Relaxed structures: HoCo3Cu2

In HoCo3Cu2, every Co atom was replaced by Mn, Fe or Ir. Each began in the structure of HoCo3Cu2, and the atoms and the lattice relaxed within its symmetry.

HoCo3Cu2 (P6/mmm), spin-polarized, relaxed in PBEsol (our DFT code):
{"group": "P6/mmm", "cell": {"a": 4.827, "c": 3.987}, "sites": [["Co", "3g", 0, 0.5, 0.5], ["Cu", "2c", "1/3", "2/3", 0], ["Ho", "1a", 0, 0, 0]]}

HoCo3Cu2 (P6/mmm), spin-polarized, relaxed in BEEF-vdW (VASP):
{"group": "P6/mmm", "cell": {"a": 4.925, "c": 4.136}, "sites": [["Co", "3g", 0, 0.5, 0.5], ["Cu", "2c", "1/3", "2/3", 0], ["Ho", "1a", 0, 0, 0]]}

HoCo3Cu2 (P6/mmm), spin-polarized, relaxed in r2SCAN (our DFT code):
{"group": "P6/mmm", "cell": {"a": 4.84, "c": 4.125}, "sites": [["Co", "3g", 0, 0.5, 0.5], ["Cu", "2c", "1/3", "2/3", 0], ["Ho", "1a", 0, 0, 0]]}

HoFe3Cu2 (P6/mmm), spin-polarized, relaxed in BEEF-vdW (VASP):
{"group": "P6/mmm", "cell": {"a": 4.97, "c": 4.239}, "sites": [["Cu", "2c", "1/3", "2/3", 0], ["Fe", "3g", 0, 0.5, 0.5], ["Ho", "1a", 0, 0, 0]]}

HoFe3Cu2 (P6/mmm), spin-polarized, relaxed in r2SCAN (our DFT code):
{"group": "P6/mmm", "cell": {"a": 4.92, "c": 4.207}, "sites": [["Cu", "2c", "1/3", "2/3", 0], ["Fe", "3g", 0, 0.5, 0.5], ["Ho", "1a", 0, 0, 0]]}

HoIr3Cu2 (P6/mmm), held on the lattice of HoCo3Cu2, spin-polarized, relaxed in PBEsol (our DFT code):
{"group": "P6/mmm", "cell": {"a": 4.827, "c": 3.987}, "sites": [["Cu", "2c", "1/3", "2/3", 0], ["Ho", "1a", 0, 0, 0], ["Ir", "3g", 0, 0.5, 0.5]]}

HoIr3Cu2 (P6/mmm), held on the lattice of HoCo3Cu2, spin-polarized, relaxed in BEEF-vdW (VASP):
{"group": "P6/mmm", "cell": {"a": 4.925, "c": 4.136}, "sites": [["Cu", "2c", "1/3", "2/3", 0], ["Ho", "1a", 0, 0, 0], ["Ir", "3g", 0, 0.5, 0.5]]}

HoIr3Cu2 (P6/mmm), held on the lattice of HoCo3Cu2, spin-polarized, relaxed in r2SCAN (our DFT code):
{"group": "P6/mmm", "cell": {"a": 4.84, "c": 4.125}, "sites": [["Cu", "2c", "1/3", "2/3", 0], ["Ho", "1a", 0, 0, 0], ["Ir", "3g", 0, 0.5, 0.5]]}
